Relaxed structures: BaFeRhP2

A uniaxial stress strained BaFeRhP2 along [001]. Positive strain is tensile. The atoms and the rest of the lattice relaxed, so that the only stress is the imposed one.

BaFeRhP2 (I-4m2), relaxed in r2SCAN+rVV10:
{"group": "I-4m2", "cell": {"a": 3.863, "c": 12.507}, "sites": [["Ba", "2a", 0, 0, 0], ["Fe", "2c", 0, 0.5, 0.25], ["P", "4e", 0, 0, 0.3445], ["Rh", "2d", 0, 0.5, 0.75]]}

BaFeRhP2 (I-4m2), -0.5% uniaxial strain along [001], relaxed in r2SCAN:
{"group": "I-4m2", "cell": {"a": 3.879, "c": 12.528}, "sites": [["Ba", "2a", 0, 0, 0], ["Fe", "2c", 0, 0.5, 0.25], ["P", "4e", 0, 0, 0.3438], ["Rh", "2d", 0, 0.5, 0.75]]}

BaFeRhP2 (I-4m2), -0.5% uniaxial strain along [001], relaxed in PBEsol:
{"group": "I-4m2", "cell": {"a": 3.85, "c": 12.309}, "sites": [["Ba", "2a", 0, 0, 0], ["Fe", "2c", 0, 0.5, 0.25], ["P", "4e", 0, 0, 0.3462], ["Rh", "2d", 0, 0.5, 0.75]]}

BaFeRhP2 (I-4m2), -0.5% uniaxial strain along [001], relaxed in r2SCAN+rVV10:
{"group": "I-4m2", "cell": {"a": 3.867, "c": 12.443}, "sites": [["Ba", "2a", 0, 0, 0], ["Fe", "2c", 0, 0.5, 0.25], ["P", "4e", 0, 0, 0.3447], ["Rh", "2d", 0, 0.5, 0.75]]}

BaFeRhP2 (I-4m2), -0.5% uniaxial strain along [001], relaxed in HSE06:
{"group": "I-4m2", "cell": {"a": 3.874, "c": 12.344}, "sites": [["Ba", "2a", 0, 0, 0], ["Fe", "2c", 0, 0.5, 0.25], ["P", "4e", 0, 0, 0.3426], ["Rh", "2d", 0, 0.5, 0.75]]}

BaFeRhP2 (I-4m2), +0.5% uniaxial strain along [001], relaxed in r2SCAN:
{"group": "I-4m2", "cell": {"a": 3.871, "c": 12.654}, "sites": [["Ba", "2a", 0, 0, 0], ["Fe", "2c", 0, 0.5, 0.25], ["P", "4e", 0, 0, 0.3434], ["Rh", "2d", 0, 0.5, 0.75]]}

BaFeRhP2 (I-4m2), +0.5% uniaxial strain along [001], relaxed in PBEsol:
{"group": "I-4m2", "cell": {"a": 3.842, "c": 12.433}, "sites": [["Ba", "2a", 0, 0, 0], ["Fe", "2c", 0, 0.5, 0.25], ["P", "4e", 0, 0, 0.3458], ["Rh", "2d", 0, 0.5, 0.75]]}

BaFeRhP2 (I-4m2), +0.5% uniaxial strain along [001], relaxed in r2SCAN+rVV10:
{"group": "I-4m2", "cell": {"a": 3.859, "c": 12.568}, "sites": [["Ba", "2a", 0, 0, 0], ["Fe", "2c", 0, 0.5, 0.25], ["P", "4e", 0, 0, 0.3443], ["Rh", "2d", 0, 0.5, 0.75]]}

BaFeRhP2 (I-4m2), +0.5% uniaxial strain along [001], relaxed in HSE06:
{"group": "I-4m2", "cell": {"a": 3.867, "c": 12.468}, "sites": [["Ba", "2a", 0, 0, 0], ["Fe", "2c", 0, 0.5, 0.25], ["P", "4e", 0, 0, 0.3421], ["Rh", "2d", 0, 0.5, 0.75]]}

BaFeRhP2 (I-4m2), +1% uniaxial strain along [001], relaxed in r2SCAN:
{"group": "I-4m2", "cell": {"a": 3.867, "c": 12.717}, "sites": [["Ba", "2a", 0, 0, 0], ["Fe", "2c", 0, 0.5, 0.25], ["P", "4e", 0, 0, 0.3432], ["Rh", "2d", 0, 0.5, 0.75]]}

BaFeRhP2 (I-4m2), +1% uniaxial strain along [001], relaxed in PBEsol:
{"group": "I-4m2", "cell": {"a": 3.838, "c": 12.495}, "sites": [["Ba", "2a", 0, 0, 0], ["Fe", "2c", 0, 0.5, 0.25], ["P", "4e", 0, 0, 0.3456], ["Rh", "2d", 0, 0.5, 0.75]]}

BaFeRhP2 (I-4m2), +1% uniaxial strain along [001], relaxed in r2SCAN+rVV10:
{"group": "I-4m2", "cell": {"a": 3.856, "c": 12.631}, "sites": [["Ba", "2a", 0, 0, 0], ["Fe", "2c", 0, 0.5, 0.25], ["P", "4e", 0, 0, 0.3441], ["Rh", "2d", 0, 0.5, 0.75]]}

BaFeRhP2 (I-4m2), +1% uniaxial strain along [001], relaxed in HSE06:
{"group": "I-4m2", "cell": {"a": 3.863, "c": 12.53}, "sites": [["Ba", "2a", 0, 0, 0], ["Fe", "2c", 0, 0.5, 0.25], ["P", "4e", 0, 0, 0.3419], ["Rh", "2d", 0, 0.5, 0.75]]}

BaFeRhP2 (I-4m2), +1% uniaxial strain along [001], other dimensions held, relaxed in r2SCAN:
{"group": "I-4m2", "cell": {"a": 3.875, "c": 12.717}, "sites": [["Ba", "2a", 0, 0, 0], ["Fe", "2c", 0, 0.5, 0.25], ["P", "4e", 0, 0, 0.343], ["Rh", "2d", 0, 0.5, 0.75]]}

BaFeRhP2 (I-4m2), +1% uniaxial strain along [001], other dimensions held, relaxed in PBEsol:
{"group": "I-4m2", "cell": {"a": 3.846, "c": 12.495}, "sites": [["Ba", "2a", 0, 0, 0], ["Fe", "2c", 0, 0.5, 0.25], ["P", "4e", 0, 0, 0.3454], ["Rh", "2d", 0, 0.5, 0.75]]}

BaFeRhP2 (I-4m2), +1% uniaxial strain along [001], other dimensions held, relaxed in r2SCAN+rVV10:
{"group": "I-4m2", "cell": {"a": 3.863, "c": 12.631}, "sites": [["Ba", "2a", 0, 0, 0], ["Fe", "2c", 0, 0.5, 0.25], ["P", "4e", 0, 0, 0.3439], ["Rh", "2d", 0, 0.5, 0.75]]}

BaFeRhP2 (I-4m2), +1% uniaxial strain along [001], other dimensions held, relaxed in HSE06:
{"group": "I-4m2", "cell": {"a": 3.871, "c": 12.53}, "sites": [["Ba", "2a", 0, 0, 0], ["Fe", "2c", 0, 0.5, 0.25], ["P", "4e", 0, 0, 0.3417], ["Rh", "2d", 0, 0.5, 0.75]]}
